Sr6VMn3O14 (Amm2)

The starting structure is that of Sr6Mn3FeO14 (Amm2), with Fe replaced by V.

Method
VASP relaxed the atoms and the lattice in PBE+U, with PBE PAW potentials (O, V_pv, Mn_pv, Sr_sv), a 520 eV cutoff, Gaussian smearing of 0.05 eV, U = 3.25 eV on V d, U = 3.9 eV on Mn d and 4×4×4 k-points along the computed cell's own vectors. r2SCAN was run once at that geometry, with no U, from the same starting spins. The spins are collinear and spin–orbit coupling is left out, so no moment has an orbital part. An atom's moment is the part within a sphere round it, so the atoms' moments needn't add up to the cell's. In a test, such moments on V to Ni lay typically 0.2 to 0.4 μB from measured ordered moments. In a test, a search of spin orders like the one below ended with antiparallel spins for three in four known antiferromagnets, and with parallel ones for seven in eight ferromagnets.

Computing times, on virtual CPUs of a shared server
Method | k-points | Work | Runs | Total CPU time
PBE+U (VASP) | 4×4×4 | 1 cell of 24 atoms, relaxed | 8 | 12 h
r2SCAN (VASP) | 4×4×4 | 1 cell of 24 atoms, fixed geometry | 1 | 3.3 h
A total includes any relaxation, mostly from another method's geometry, and further runs for band edges, spin states, other properties or references, whose cells and meshes can differ.

In a metal, r2SCAN tends to overstate moments. The PBE+U formation energy is against the pure elements, each relaxed by the same method but with no U on V or Mn. It includes the fitted corrections of Wang et al. (2021) that the Materials Project uses: −0.687 eV for each O, −1.700 eV for each V and −1.668 eV for each Mn. In a test on known compounds, such values lay typically 0.05 eV per atom from measured enthalpies, and over 0.18 in one case of ten. It doesn't show whether the crystal is stable against other compounds.

Structure
The crystal is orthorhombic (Amm2). Its 24-atom cell in fractional coordinates:
a, b, c = 5.525, 10.469, 10.469 Å; α, β, γ = 30.6°, 90°, 90°
O 0 0.1922 0.1922
O 0.5 0.6918 0.6918
O 0.5 0.3064 0.3064
O 0 0.807 0.807
O 0.5 0.5021 0.5021
O 0 0.0012 0.0012
O 0.2564 0.353 0.8402
O 0.7436 0.8402 0.353
O 0.2564 0.8402 0.353
O 0.7436 0.353 0.8402
O 0.2507 0.1555 0.6541
O 0.7493 0.6541 0.1555
O 0.2507 0.6541 0.1555
O 0.7493 0.1555 0.6541
V 0.5 0.5957 0.5957
Mn 0 0.0965 0.0965
Mn 0 0.9025 0.9025
Mn 0.5 0.4011 0.4011
Sr 0 0.4967 0.4967
Sr 0.5 0.9968 0.9968
Sr 0.5 0.1841 0.1841
Sr 0 0.6844 0.6844
Sr 0 0.3176 0.3176
Sr 0.5 0.8182 0.8182

Spin moments in μB, in the same order of atoms:
PBE+U: 0.04 0.00 −0.06 −0.04 −0.02 −0.03 0.04 0.04 0.04 0.04 −0.05 −0.05 −0.05 −0.05 −0.10 −3.47 3.37 3.35 0.00 0.00 0.00 0.00 0.01 0.00
r2SCAN: 0.00 −0.01 −0.01 0.00 −0.01 −0.04 0.01 0.01 0.01 0.01 0.02 0.02 0.02 0.02 −0.02 −3.14 3.13 3.11 0.00 0.00 0.00 0.00 0.00 0.00

Results
Net spin moment of the 24-atom cell: PBE+U gives 3.06 μB, r2SCAN gives 3.22 μB
Formation energy: PBE+U gives −2.722 eV/atom
Volume: PBE+U gives 12.84 Å³ per atom

In PBE+U the state given has antiparallel spins that don't cancel, and no gap or one of under 0.1 eV. Its spins started with sizes of 5 μB on Mn. The crystal was first relaxed from a start with parallel spins, and two other patterns of signs were then tried at that geometry. The lower lay 3 meV per atom of Mn below the first state, so it was relaxed in its turn and is the one given. The first had parallel spins, with a net moment of 10.00 μB for this cell. So small a difference leaves the true order open. The relaxation kept the symmetry of the atoms and their starting spins. Any distortions of under 0.02 Å were then averaged out.